Relaxed structures: Cu2PbSnS5

In Cu2PbSnS5, every Cu atom was replaced by Li, Ag or Au. Each began in the structure of Cu2PbSnS5, and the atoms and the lattice relaxed within its symmetry.

Cu2PbSnS5 (P3m1), unstable to distortion according to a learned potential, relaxed in vdW-DF-cx (SIESTA):
{"group": "P3m1", "cell": {"a": 3.725, "c": 14.39}, "sites": [["Cu", "1b", "1/3", "2/3", 0.9088], ["Cu", "1c", "2/3", "1/3", 0.0896], ["Pb", "1a", 0, 0, 0.311], ["S", "1a", 0, 0, 0.9942], ["S", "1b", "1/3", "2/3", 0.1673], ["S", "1b", "1/3", "2/3", 0.5933], ["S", "1c", "2/3", "1/3", 0.4234], ["S", "1c", "2/3", "1/3", 0.817], ["Sn", "1a", 0, 0, 0.6953]]}

Li2PbSnS5 (P3m1), relaxed in LDA (GPAW):
{"group": "P3m1", "cell": {"a": 3.71, "c": 14.545}, "sites": [["Li", "1b", "1/3", "2/3", 0.933], ["Li", "1c", "2/3", "1/3", 0.0752], ["Pb", "1a", 0, 0, 0.3109], ["S", "1a", 0, 0, 0.0003], ["S", "1b", "1/3", "2/3", 0.1987], ["S", "1b", "1/3", "2/3", 0.5887], ["S", "1c", "2/3", "1/3", 0.4178], ["S", "1c", "2/3", "1/3", 0.7888], ["Sn", "1a", 0, 0, 0.6866]]}

Li2PbSnS5 (P3m1), relaxed in vdW-DF-cx (SIESTA):
{"group": "P3m1", "cell": {"a": 3.796, "c": 14.703}, "sites": [["Li", "1b", "1/3", "2/3", 0.9272], ["Li", "1c", "2/3", "1/3", 0.0793], ["Pb", "1a", 0, 0, 0.3119], ["S", "1a", 0, 0, 0.9993], ["S", "1b", "1/3", "2/3", 0.1967], ["S", "1b", "1/3", "2/3", 0.5876], ["S", "1c", "2/3", "1/3", 0.4205], ["S", "1c", "2/3", "1/3", 0.7911], ["Sn", "1a", 0, 0, 0.6864]]}

Ag2PbSnS5 (P3m1), relaxed in LDA (GPAW):
{"group": "P3m1", "cell": {"a": 3.758, "c": 14.475}, "sites": [["Ag", "1b", "1/3", "2/3", 0.8991], ["Ag", "1c", "2/3", "1/3", 0.0976], ["Pb", "1a", 0, 0, 0.3194], ["S", "1a", 0, 0, 0.9977], ["S", "1b", "1/3", "2/3", 0.1883], ["S", "1b", "1/3", "2/3", 0.5894], ["S", "1c", "2/3", "1/3", 0.4246], ["S", "1c", "2/3", "1/3", 0.7987], ["Sn", "1a", 0, 0, 0.6851]]}

Ag2PbSnS5 (P3m1), relaxed in vdW-DF-cx (SIESTA):
{"group": "P3m1", "cell": {"a": 3.847, "c": 14.639}, "sites": [["Ag", "1b", "1/3", "2/3", 0.9012], ["Ag", "1c", "2/3", "1/3", 0.0966], ["Pb", "1a", 0, 0, 0.3206], ["S", "1a", 0, 0, 0.9979], ["S", "1b", "1/3", "2/3", 0.1893], ["S", "1b", "1/3", "2/3", 0.5863], ["S", "1c", "2/3", "1/3", 0.4276], ["S", "1c", "2/3", "1/3", 0.7972], ["Sn", "1a", 0, 0, 0.6834]]}

Au2PbSnS5 (P3m1), unstable to distortion according to a learned potential, relaxed in LDA (GPAW):
{"group": "P3m1", "cell": {"a": 3.774, "c": 14.601}, "sites": [["Au", "1b", "1/3", "2/3", 0.896], ["Au", "1c", "2/3", "1/3", 0.0974], ["Pb", "1a", 0, 0, 0.3225], ["S", "1a", 0, 0, 0.9968], ["S", "1b", "1/3", "2/3", 0.1797], ["S", "1b", "1/3", "2/3", 0.5919], ["S", "1c", "2/3", "1/3", 0.4253], ["S", "1c", "2/3", "1/3", 0.8045], ["Sn", "1a", 0, 0, 0.686]]}

Au2PbSnS5 (P3m1), unstable to distortion according to a learned potential, relaxed in vdW-DF-cx (SIESTA):
{"group": "P3m1", "cell": {"a": 3.854, "c": 14.72}, "sites": [["Au", "1b", "1/3", "2/3", 0.8984], ["Au", "1c", "2/3", "1/3", 0.0955], ["Pb", "1a", 0, 0, 0.3218], ["S", "1a", 0, 0, 0.9966], ["S", "1b", "1/3", "2/3", 0.1784], ["S", "1b", "1/3", "2/3", 0.5903], ["S", "1c", "2/3", "1/3", 0.4269], ["S", "1c", "2/3", "1/3", 0.8061], ["Sn", "1a", 0, 0, 0.686]]}
